Relaxed structures: IrAgCu6

One point defect at a time was put into IrAgCu6: Cu vacancy (next to 2 Ag, 8 Cu and 2 Ir); Cu-on-Ir antisite. The perfect cell has 32 atoms. Its lattice was held, and the atoms relaxed.

IrAgCu6 (P4/mmm), relaxed in PBEsol:
{"group": "P4/mmm", "cell": {"a": 3.683, "c": 7.314}, "sites": [["Ag", "1a", 0, 0, 0], ["Cu", "1c", 0.5, 0.5, 0], ["Cu", "1d", 0.5, 0.5, 0.5], ["Cu", "4i", 0, 0.5, 0.2554], ["Ir", "1b", 0, 0, 0.5]]}

IrAgCu6 (P4/mmm), relaxed in r2SCAN+SOC:
{"group": "P4/mmm", "cell": {"a": 3.701, "c": 7.351}, "sites": [["Ag", "1a", 0, 0, 0], ["Cu", "1c", 0.5, 0.5, 0], ["Cu", "1d", 0.5, 0.5, 0.5], ["Cu", "4i", 0, 0.5, 0.256], ["Ir", "1b", 0, 0, 0.5]]}

A neutral Cu vacancy (next to 2 Ag, 8 Cu and 2 Ir) in IrAgCu6 (P4/mmm), 32-atom cell, relaxed in r2SCAN:
{"group": "Imm2", "cell": {"a": 7.404, "b": 7.404, "c": 14.69}, "sites": [["Ag", "4d", 0, 0.2531, 0.4994], ["Ag", "4d", 0, 0.2614, 0.0049], ["Cu", "2a", 0, 0, 0.129], ["Cu", "2a", 0, 0, 0.3669], ["Cu", "2a", 0, 0, 0.6269], ["Cu", "2a", 0, 0, 0.875], ["Cu", "2b", 0, 0.5, 0.3717], ["Cu", "2b", 0, 0.5, 0.6289], ["Cu", "2b", 0, 0.5, 0.8719], ["Cu", "4c", 0.2427, 0, 0.497], ["Cu", "4c", 0.2445, 0, 0.0017], ["Cu", "4c", 0.2492, 0.5, 0.2496], ["Cu", "4c", 0.2498, 0.5, 0.7493], ["Cu", "8e", 0.2485, 0.2489, 0.6285], ["Cu", "8e", 0.2492, 0.2498, 0.8722], ["Ir", "4d", 0, 0.2477, 0.7504], ["Ir", "4d", 0, 0.2572, 0.2471]]}

A neutral Cu vacancy (next to 2 Ag, 8 Cu and 2 Ir) in IrAgCu6 (P4/mmm), 32-atom cell, relaxed in PBEsol:
{"group": "Imm2", "cell": {"a": 7.366, "b": 7.366, "c": 14.627}, "sites": [["Ag", "4d", 0, 0.2527, 0.4994], ["Ag", "4d", 0, 0.2609, 0.0048], ["Cu", "2a", 0, 0, 0.1287], ["Cu", "2a", 0, 0, 0.3673], ["Cu", "2a", 0, 0, 0.6267], ["Cu", "2a", 0, 0, 0.8752], ["Cu", "2b", 0, 0.5, 0.3721], ["Cu", "2b", 0, 0.5, 0.6284], ["Cu", "2b", 0, 0.5, 0.8723], ["Cu", "4c", 0.2435, 0, 0.4976], ["Cu", "4c", 0.2449, 0, 0.0016], ["Cu", "4c", 0.2494, 0.5, 0.2496], ["Cu", "4c", 0.25, 0.5, 0.7492], ["Cu", "8e", 0.2486, 0.2484, 0.6281], ["Cu", "8e", 0.2492, 0.2498, 0.8725], ["Ir", "4d", 0, 0.248, 0.7503], ["Ir", "4d", 0, 0.2573, 0.247]]}

A neutral Cu vacancy (next to 2 Ag, 8 Cu and 2 Ir) in IrAgCu6 (P4/mmm), 32-atom cell, relaxed in r2SCAN+SOC:
{"group": "Imm2", "cell": {"a": 7.402, "b": 7.402, "c": 14.703}, "sites": [["Ag", "4d", 0, 0.253, 0.4995], ["Ag", "4d", 0, 0.2612, 0.0049], ["Cu", "2a", 0, 0, 0.129], ["Cu", "2a", 0, 0, 0.367], ["Cu", "2a", 0, 0, 0.627], ["Cu", "2a", 0, 0, 0.8749], ["Cu", "2b", 0, 0.5, 0.3718], ["Cu", "2b", 0, 0.5, 0.6287], ["Cu", "2b", 0, 0.5, 0.8721], ["Cu", "4c", 0.2429, 0, 0.497], ["Cu", "4c", 0.2446, 0, 0.0017], ["Cu", "4c", 0.2495, 0.5, 0.2497], ["Cu", "4c", 0.25, 0.5, 0.7493], ["Cu", "8e", 0.2485, 0.2487, 0.6285], ["Cu", "8e", 0.2492, 0.2498, 0.8722], ["Ir", "4d", 0, 0.248, 0.7503], ["Ir", "4d", 0, 0.2574, 0.2471]]}

A neutral Cu-on-Ir antisite in IrAgCu6 (P4/mmm), 32-atom cell, relaxed in r2SCAN:
{"group": "I4/mmm", "cell": {"a": 7.404, "c": 14.69}, "sites": [["Ag", "4d", 0, 0.5, 0.25], ["Ag", "4e", 0, 0, 0.2497], ["Cu", "2a", 0, 0, 0], ["Cu", "8f", 0.25, 0.25, 0.25], ["Cu", "8h", 0.2487, 0.2487, 0], ["Cu", "16n", 0, 0.2473, 0.1203], ["Cu", "16n", 0, 0.2502, 0.3785], ["Ir", "2b", 0, 0, 0.5], ["Ir", "4c", 0, 0.5, 0]]}

A neutral Cu-on-Ir antisite in IrAgCu6 (P4/mmm), 32-atom cell, relaxed in PBEsol:
{"group": "I4/mmm", "cell": {"a": 7.366, "c": 14.627}, "sites": [["Ag", "4d", 0, 0.5, 0.25], ["Ag", "4e", 0, 0, 0.2497], ["Cu", "2a", 0, 0, 0], ["Cu", "8f", 0.25, 0.25, 0.25], ["Cu", "8h", 0.2486, 0.2486, 0], ["Cu", "16n", 0, 0.2475, 0.1207], ["Cu", "16n", 0, 0.2502, 0.3781], ["Ir", "2b", 0, 0, 0.5], ["Ir", "4c", 0, 0.5, 0]]}

A neutral Cu-on-Ir antisite in IrAgCu6 (P4/mmm), 32-atom cell, relaxed in r2SCAN+SOC:
{"group": "I4/mmm", "cell": {"a": 7.402, "c": 14.703}, "sites": [["Ag", "4d", 0, 0.5, 0.25], ["Ag", "4e", 0, 0, 0.2497], ["Cu", "2a", 0, 0, 0], ["Cu", "8f", 0.25, 0.25, 0.25], ["Cu", "8h", 0.2486, 0.2486, 0], ["Cu", "16n", 0, 0.2473, 0.1203], ["Cu", "16n", 0, 0.2502, 0.3785], ["Ir", "2b", 0, 0, 0.5], ["Ir", "4c", 0, 0.5, 0]]}
